Tetragonal Zr4AlAs from first principles

The starting structure is a calculated one from the Alexandria database (agm005880423).

How was it computed?
Structure relaxed by r2SCAN in our DFT code. Also run on that structure: the hybrid HSE06 (our DFT code). Relaxed separately: PBEsol (our DFT code) and the machine-learned potential PET-OMAD-S.

Computing times, on virtual CPUs of a shared AMD EPYC server
Method | k-points | One run
r2SCAN (our DFT code) | 5×5×6 | 44 s on 1 CPU
r2SCAN (VASP) | 5×5×6 | not given
PBEsol (our DFT code) | 5×5×6 | 23 s on 1 CPU
r2SCAN+SOC (our DFT code) | 5×5×6 | 72 s on 2 CPUs
OFR2 (VASP) | 5×5×6 | not given
HSE06 (our DFT code) | 5×5×6 | 49 s on 6 CPUs
HISS (our DFT code) | 5×5×6 | 50 s on 6 CPUs
PET-OMAD-S | n/a | under 1 s on 1 CPU
One run is the wall time to compute the 12-atom cell from scratch, at fixed geometry with those k-points, plus any analysis of its bands, orbitals and charges, which differs between methods.

HSE06 tends to make a metal's bands too wide and its moments too large, so a GGA is often nearer to measurement. The density of states is a broadened average over interpolated bands, and can be 20% or more from the value at the Fermi level itself.

Where are the atoms?
The crystal is tetragonal (P4/mcc). Its primitive cell in extended XYZ format, in Å:
12
Lattice="6.6593 0 0 0 6.6593 0 0 0 5.4988" pbc="T T T"
Al 0 0 1.375
Al 0 0 4.124
As 3.33 3.33 1.375
As 3.33 3.33 4.124
Zr 1.054 2.328 0
Zr 5.606 4.332 0
Zr 4.332 1.054 0
Zr 2.328 5.606 0
Zr 1.054 4.332 2.749
Zr 5.606 2.328 2.749
Zr 4.332 5.606 2.749
Zr 2.328 1.054 2.749

What does the calculation predict?
Formation energy (eV/atom): r2SCAN gives −0.726, PBEsol gives −0.679, PET-OMAD-S gives −0.651
Volume per atom (Å³): r2SCAN gives 20.32, PBEsol gives 19.70, PET-OMAD-S gives 19.76
Bulk modulus (GPa): PBEsol gives 120, PET-OMAD-S gives 101
Density of states within 0.4 eV of E_F (states/eV per atom): r2SCAN gives 0.61, HSE06 gives 0.50, PBEsol gives 0.65
Shear modulus (GPa): PBEsol gives 72, PET-OMAD-S gives 63
Debye temperature from elasticity (K): PBEsol gives 406, PET-OMAD-S gives 379
Highest phonon at Γ (cm⁻¹): PBEsol gives 357, PET-OMAD-S gives 344

It has no band gap in r2SCAN, and the states at the Fermi level are mainly Zr d. It has none in HSE06 or HISS either.

What is known of its stability?
At 0 K, PBEsol finds no imaginary vibration at the zone centre.